Relaxed structures: TaNbV2O10

The amount of N in TaNbV2O10 was varied, by putting it in place of one O atom (site 1 of 4) in cells of 28 and 14 atoms. In each cell the atoms and the lattice relaxed.

N substituting for O (site 1 of 4) in TaNbV2O10 (P4), 5% N, spin-polarized, relaxed in PBEsol (Quantum ESPRESSO):
28
Lattice="3.9892 4.8202 4.8188 3.9939 -4.8197 -4.8232 3.9945 4.8121 -4.8151" pbc="T T T"
O 6.93 1.374 -6.248
O 9.025 3.399 -6.213
O 4.982 -0.006 -4.826
Ta 7.139 -0.001 -4.822
O 6.995 4.801 -4.82
Nb 8.792 4.803 -4.816
O 5.046 -3.398 -3.447
O 2.936 -1.398 -3.407
O 2.981 1.399 -3.402
O 6.941 1.391 -3.445
O 9.053 3.4 -3.384
O 5.023 3.455 -3.422
V 5.981 -2.408 -2.419
V 2.018 2.395 -2.393
V 6.022 2.446 -2.442
N 5.073 1.407 -1.415
O 9.037 1.381 -1.419
O 2.961 3.386 -1.37
O 6.926 6.207 -1.407
O 9.03 8.218 -1.391
O 6.941 3.397 -1.35
Nb 0.805 0.003 -0.01
O 6.991 0.005 -0.011
O 4.982 4.829 0.008
Ta 7.135 4.827 0.009
O 5.029 1.413 1.38
O 2.94 3.431 1.422
V 5.975 2.409 2.404

N substituting for O (site 1 of 4) in TaNbV2O10 (P4), 10% N, spin-polarized, relaxed in PBEsol (Quantum ESPRESSO):
14
Lattice="-3.9868 -0.0076 0.0128 0.0061 -4.8246 -4.827 -0.0241 -4.8211 4.8235" pbc="T T T"
O -2.934 -6.21 -3.415
O -2.953 -3.436 -3.412
V -1.946 -7.194 -2.447
V -2.013 -2.433 -2.396
O -1.014 -6.248 -1.358
O -1.072 -3.455 -1.397
O -2.962 -1.446 -1.372
O -2.998 -4.842 0.032
Ta -0.85 -4.836 0.03
O -1.082 -6.234 1.434
O -1 -3.425 1.402
N -2.923 -3.413 3.408
Nb -3.226 -4.801 4.793
O -1.05 -4.779 4.766
